Tetragonal SnBi2Se4 from first principles

This crystal was built from SnSb2Se4 (I-4m2; itself made from GeSb2Te4 by substitution) by replacing Sb by Bi.

How was it computed?
VASP relaxed the cell in PBEsol, with PBE PAW potentials (Se, Sn_d, Bi_d), a 450 eV cutoff, Gaussian smearing of 0.1 eV. A copy was also relaxed with the machine-learned potential PET-OMat-S.

Computing times, on virtual CPUs of a shared server
Method | k-points | One run
PBEsol (VASP) | 9×9×9 | 5.5 min on 1 CPU
r2SCAN (VASP) | 9×9×9 | 2.9 min on 2 CPUs
PET-OMat-S | n/a | under 1 s on 1 CPU
One run is the wall time to compute the 7-atom cell from scratch, at fixed geometry with those k-points, plus any analysis of its bands, orbitals and charges, which differs between methods.

A machine-learned potential finds that this structure, once disturbed, distorts and gains at least 16 meV per atom.

What does the calculation predict?
Formation energy (eV/atom): PBEsol gives −0.305, PET-OMat-S gives −0.302
Volume per atom (Å³): PBEsol gives 28.48, PET-OMat-S gives 29.98

It has no band gap in PBEsol.

What is known of its stability?
At 0 K, PET-OMat-S finds it unstable, with imaginary vibration at the zone centre (down to 79i cm⁻¹).

Where are the atoms?
The crystal is tetragonal (I-4m2). Its primitive cell in extended XYZ format, in Å:
7
Lattice="-2.9311 2.9311 5.8011 2.9311 -2.9311 5.8011 2.9311 2.9311 -5.8011" pbc="T T T"
Se 0 2.931 0.031
Se 0 0 2.904
Se 0 2.931 5.77
Se 0 0 8.698
Sn 0 0 0
Bi 0 0 5.801
Bi 2.931 0 2.901

Sn has 6 Se at 2.90 to 2.93 Å; Bi has 6 Se at 2.90 to 2.93 Å.